Relaxed structures: Fe3Pt

In Fe3Pt, every Pt atom was replaced by Ni or Pd. Each began in the structure of Fe3Pt, and the atoms and the lattice relaxed within its symmetry.

Fe3Pt (Pm-3m), unstable to distortion according to a learned potential, relaxed in LDA (VASP) (doubtful):
{"group": "Pm-3m", "cell": {"a": 3.528}, "sites": [["Fe", "3c", 0, 0.5, 0.5], ["Pt", "1a", 0, 0, 0]]}

Fe3Pt (Pm-3m), unstable to distortion according to a learned potential, relaxed in PW91 (GPAW) (doubtful):
{"group": "Pm-3m", "cell": {"a": 3.607}, "sites": [["Fe", "3c", 0, 0.5, 0.5], ["Pt", "1a", 0, 0, 0]]}

Fe3Ni (Pm-3m), relaxed in LDA (VASP) (doubtful):
{"group": "Pm-3m", "cell": {"a": 3.387}, "sites": [["Fe", "3c", 0, 0.5, 0.5], ["Ni", "1a", 0, 0, 0]]}

Fe3Ni (Pm-3m), relaxed in PW91 (GPAW) (doubtful):
{"group": "Pm-3m", "cell": {"a": 3.473}, "sites": [["Fe", "3c", 0, 0.5, 0.5], ["Ni", "1a", 0, 0, 0]]}

Fe3Pd (Pm-3m), spin-polarized, not the ground state, relaxed in LDA (VASP) (doubtful):
{"group": "Pm-3m", "cell": {"a": 3.552}, "sites": [["Fe", "3c", 0, 0.5, 0.5], ["Pd", "1a", 0, 0, 0]]}

Fe3Pd (Pm-3m), spin-polarized, not the ground state, relaxed in PW91 (GPAW) (doubtful):
{"group": "Pm-3m", "cell": {"a": 3.733}, "sites": [["Fe", "3c", 0, 0.5, 0.5], ["Pd", "1a", 0, 0, 0]]}

Fe3Ni (Pm-3m), held on the lattice of Fe3Pt, spin-polarized, relaxed in LDA (VASP):
{"group": "Pm-3m", "cell": {"a": 3.528}, "sites": [["Fe", "3c", 0, 0.5, 0.5], ["Ni", "1a", 0, 0, 0]]}

Fe3Ni (Pm-3m), held on the lattice of Fe3Pt, spin-polarized, relaxed in PW91 (GPAW) (doubtful):
{"group": "Pm-3m", "cell": {"a": 3.607}, "sites": [["Fe", "3c", 0, 0.5, 0.5], ["Ni", "1a", 0, 0, 0]]}
